Relaxed structures: Mg2PbSe2Te

In Mg2PbSe2Te, a fraction x of the Pb atoms was replaced by Hg. Every composition used one cell of 12 atoms with 2 of these sites, and the atoms and the lattice relaxed.

Mg2PbSe2Te (Cmc21), relaxed in r2SCAN (VASP):
{"group": "Cmc2_1", "cell": {"a": 14.383, "b": 7.754, "c": 6.828}, "sites": [["Mg", "8b", 0.1803, 0.1537, 0.0021], ["Pb", "4a", 0, 0.3083, 0.5594], ["Se", "8b", 0.1893, 0.1546, 0.629], ["Te", "4a", 0, 0.2844, 0.0983]]}

Mg2PbSe2Te (Cmc21), relaxed in PBEsol (VASP):
{"group": "Cmc2_1", "cell": {"a": 14.413, "b": 7.781, "c": 6.664}, "sites": [["Mg", "8b", 0.1793, 0.1535, 0.0044], ["Pb", "4a", 0, 0.3127, 0.5697], ["Se", "8b", 0.1868, 0.1578, 0.6217], ["Te", "4a", 0, 0.2851, 0.0979]]}

Mg2PbSe2Te (Cmc21), relaxed in LDA (SIESTA):
{"group": "Cmc2_1", "cell": {"a": 14.55, "b": 7.689, "c": 6.601}, "sites": [["Mg", "8b", 0.1787, 0.1535, 0.0057], ["Pb", "4a", 0, 0.3139, 0.5718], ["Se", "8b", 0.1856, 0.162, 0.6193], ["Te", "4a", 0, 0.281, 0.0982]]}

Mg4HgPbSe4Te2 (Cm), relaxed in PBEsol (VASP):
{"group": "Cm", "cell": {"a": 7.589, "b": 13.736, "c": 6.969, "beta": 90.94}, "sites": [["Hg", "2a", 0.18, 0.5, 0.5117], ["Mg", "4b", 0.1548, 0.1822, 0.5066], ["Mg", "4b", 0.3455, 0.3225, 0.9976], ["Pb", "2a", 0.3098, 0, 0.0563], ["Se", "4b", 0.1533, 0.1918, 0.1399], ["Se", "4b", 0.3362, 0.3299, 0.6306], ["Te", "2a", 0.2119, 0.5, 0.1133], ["Te", "2a", 0.319, 0, 0.6089]]}

Mg4HgPbSe4Te2 (Cm), relaxed in LDA (SIESTA):
{"group": "Cm", "cell": {"a": 7.59, "b": 13.655, "c": 6.947, "beta": 90.89}, "sites": [["Hg", "2a", 0.1862, 0.5, 0.5161], ["Mg", "4b", 0.1559, 0.181, 0.5064], ["Mg", "4b", 0.3437, 0.3234, 0.998], ["Pb", "2a", 0.3075, 0, 0.0543], ["Se", "4b", 0.151, 0.192, 0.1393], ["Se", "4b", 0.3375, 0.3293, 0.6304], ["Te", "2a", 0.2079, 0.5, 0.1141], ["Te", "2a", 0.3224, 0, 0.607]]}

Mg2HgSe2Te (Cmc21), relaxed in r2SCAN (VASP):
{"group": "Cmc2_1", "cell": {"a": 13.137, "b": 7.523, "c": 7.128}, "sites": [["Hg", "4a", 0, 0.3234, 0.5196], ["Mg", "8b", 0.1796, 0.1545, 0.9997], ["Se", "8b", 0.1741, 0.1606, 0.6383], ["Te", "4a", 0, 0.3161, 0.1242]]}

Mg2HgSe2Te (Cmc21), relaxed in LDA (SIESTA):
{"group": "Cmc2_1", "cell": {"a": 12.964, "b": 7.52, "c": 7.088}, "sites": [["Hg", "4a", 0, 0.3152, 0.4798], ["Mg", "8b", 0.1778, 0.1569, 0], ["Se", "8b", 0.1736, 0.1583, 0.3626], ["Te", "4a", 0, 0.3246, 0.875]]}
